Crystal record: IrAuCd2In2 (P4/mmm)

This crystal was derived from RhAuIn4 (P4/mmm) by making a 4 + 4 superlattice of In and Cd (001) planes, then replacing Rh by Ir.

How was it computed?
r2SCAN: meta-GGA DFT (our DFT code), gave the structure
PBEsol: plane-wave DFT (our DFT code), relaxed for itself
MACE-MPA-0: machine-learned potential, relaxed for itself

Computing times, on virtual CPUs of a shared Intel Xeon server
Method | k-points | One run
r2SCAN (our DFT code) | 8×8×1 | 3 min on 2 CPUs
r2SCAN (VASP) | 8×8×1 | not given
PBEsol (our DFT code) | 8×8×1 | 1.9 min on 2 CPUs
r2SCAN+SOC (our DFT code) | 8×8×1 | 2.3 min on 8 CPUs
OFR2 (VASP) | 8×8×1 | not given
HSE06 (our DFT code) | 8×8×1 | 2.3 min on 16 CPUs
HSE12s (our DFT code) | 8×8×1 | 97 s on 16 CPUs
MACE-MPA-0 | n/a | under 1 s on 1 CPU
One run is the wall time to compute the 24-atom cell from scratch, at fixed geometry with those k-points, plus any analysis of its bands, orbitals and charges, which differs between methods.

The density of states is a broadened average over interpolated bands, and can be 20% or more from the value at the Fermi level itself.

Where are the atoms?
The crystal is tetragonal (P4/mmm). Its primitive cell in POSCAR format:
IrAuCd2In2
1.0
4.5221 0 0
0 4.5221 0
0 0 26.2259
Ir Cd In Au
4 8 8 4
Direct
0 0 0.9971
0 0 0.25
0 0 0.5029
0 0 0.75
0 0.5 0.06
0 0.5 0.3087
0 0.5 0.1913
0 0.5 0.44
0.5 0 0.06
0.5 0 0.3087
0.5 0 0.1913
0.5 0 0.44
0 0.5 0.5585
0 0.5 0.8093
0 0.5 0.6907
0 0.5 0.9415
0.5 0 0.5585
0.5 0 0.8093
0.5 0 0.6907
0.5 0 0.9415
0.5 0.5 0.1252
0.5 0.5 0.3748
0.5 0.5 0.625
0.5 0.5 0.875

What does the calculation predict?
Method | Formation energy (eV/atom) | Volume per atom (Å³) | Bulk modulus (GPa) | Density of states within 0.4 eV of E_F (states/eV per atom)
r2SCAN | −0.164 | 22.35 | n/a | 0.43
PBEsol | −0.066 | 21.87 | 90 | 0.46
MACE-MPA-0 | −0.107 | 23.26 | 64 | n/a

It has no band gap in r2SCAN. It has none in HSE06 or HSE12s either.

What is known of its stability?
At 0 K, PBEsol finds no imaginary vibration at the zone centre.